Crystal record: ZrTiV3Fe (R3m)

This crystal was derived from Zr2V3Ir (R-3m) by replacing 50% of the Zr by Ti in an ordered pattern, then replacing Ir by Fe.

Structure relaxed by r2SCAN in our DFT code. Also run on that structure: RPA@r2SCAN (VASP). Relaxed separately: the hybrid HSE06 (our DFT code) and PBEsol (our DFT code).

Computing times, on virtual CPUs of a shared AMD EPYC server
Method | k-points | One run
r2SCAN (our DFT code) | 9×9×9 | 79 s on 1 CPU
PBEsol (our DFT code) | 9×9×9 | 75 s on 1 CPU
r2SCAN+rVV10 (our DFT code) | 9×9×9 | 58 s on 1 CPU
HSE03 (our DFT code) | 7×7×7 | 2 min on 4 CPUs
HSE06 (our DFT code) | 7×7×7 | 82 s on 4 CPUs
RPA@r2SCAN (VASP) | n/a | not given
One run is the wall time to compute the 6-atom cell from scratch, at fixed geometry with those k-points, plus any analysis of its bands, orbitals and charges, which differs between methods. The RPA's time for a cell covers about twenty starts of its program, on the primitive cell and several k-meshes, which count as one run.

The properties listed below are for a state with no moment on Fe. The RPA's numerical error is about 5 meV per atom in a crystal with a clear gap and 15 in one without, or at times three times that, so it doesn't resolve smaller differences. Its formation energies count from magnetic elements whose own energies can be 0.1 to 0.2 eV per atom off. HSE06 tends to make a metal's bands too wide and its moments too large, so a GGA is often nearer to measurement. The density of states is a broadened average over interpolated bands, and can be 20% or more from the value at the Fermi level itself.

{"space_group": "R3m (No. 160, hexagonal axes)", "abc_angstrom": [5.133, 5.133, 11.747], "angles": [90, 90, 120], "sites": [["V", "9b", 0.3346, 0.1673, 0.1668], ["Ti", "3a", 0, 0, 0.6254], ["Zr", "3a", 0, 0, 0.3739], ["Fe", "3a", 0, 0, 0.0004]]}

Method | Formation energy (eV/atom) | Volume per atom (Å³) | Density of states at E_F (states/eV per atom)
r2SCAN | −0.053 | 14.89 | 0.92
HSE06 | 0.083 | 14.72 | 0.61
PBEsol | −0.157 | 14.52 | 0.94
RPA@r2SCAN | −0.127 | n/a | n/a

It has no band gap in r2SCAN. It has none in HSE03 or HSE06 either.

At 0 K, the machine-learned potential PET-OMat-S finds no imaginary vibration in a supercell of 48 atoms.